Relaxed structures: Cd2ZnSSe2

In Cd2ZnSSe2, every Cd atom was replaced by Be, Sn, Hg or Pb. Each began in the structure of Cd2ZnSSe2, and the atoms and the lattice relaxed within its symmetry.

Cd2ZnSSe2 (Cmc21), relaxed in r2SCAN (VASP):
{"group": "Cmc2_1", "cell": {"a": 12.572, "b": 7.205, "c": 6.741}, "sites": [["Cd", "8b", 0.1588, 0.1762, 0.9996], ["S", "4a", 0, 0.3577, 0.8648], ["Se", "8b", 0.1557, 0.1786, 0.3938], ["Zn", "4a", 0, 0.35, 0.5164]]}

Be2ZnSSe2 (Cmc21), relaxed in PBEsol (VASP):
{"group": "Cmc2_1", "cell": {"a": 10.944, "b": 6.366, "c": 6.055}, "sites": [["Be", "8b", 0.1629, 0.1696, 0.9983], ["S", "4a", 0, 0.3138, 0.0962], ["Se", "8b", 0.1765, 0.1559, 0.6299], ["Zn", "4a", 0, 0.3379, 0.4793]]}

Sn2ZnSSe2 (Cmc21), relaxed in PBEsol (VASP):
{"group": "Cmc2_1", "cell": {"a": 16.433, "b": 6.092, "c": 6.059}, "sites": [["S", "4a", 0, 0.2947, 0.8986], ["Se", "8b", 0.1418, 0.2309, 0.4202], ["Sn", "8b", 0.1572, 0.2281, 0.9569], ["Zn", "4a", 0, 0.339, 0.5152]]}

Pb2ZnSSe2 (Cmc21), relaxed in PBEsol (VASP):
{"group": "Cmc2_1", "cell": {"a": 16.629, "b": 6.151, "c": 6.141}, "sites": [["Pb", "8b", 0.1618, 0.2344, 0.95], ["S", "4a", 0, 0.2922, 0.894], ["Se", "8b", 0.1423, 0.2435, 0.4263], ["Zn", "4a", 0, 0.3528, 0.5215]]}

Sn2ZnSSe2 (Cmc21), held on the lattice of Cd2ZnSSe2, relaxed in r2SCAN (VASP):
{"group": "Cmc2_1", "cell": {"a": 12.572, "b": 7.205, "c": 6.741}, "sites": [["S", "4a", 0, 0.4783, 0.7538], ["Se", "8b", 0.1715, 0.135, 0.4276], ["Sn", "8b", 0.1276, 0.2423, 0.0328], ["Zn", "4a", 0, 0.2858, 0.4934]]}

Sn2ZnSSe2 (Cmc21), held on the lattice of Cd2ZnSSe2, relaxed in PBEsol (VASP):
{"group": "Cmc2_1", "cell": {"a": 12.466, "b": 7.152, "c": 6.703}, "sites": [["S", "4a", 0, 0.4771, 0.756], ["Se", "8b", 0.1715, 0.1294, 0.4253], ["Sn", "8b", 0.1268, 0.2474, 0.0331], ["Zn", "4a", 0, 0.2799, 0.4952]]}
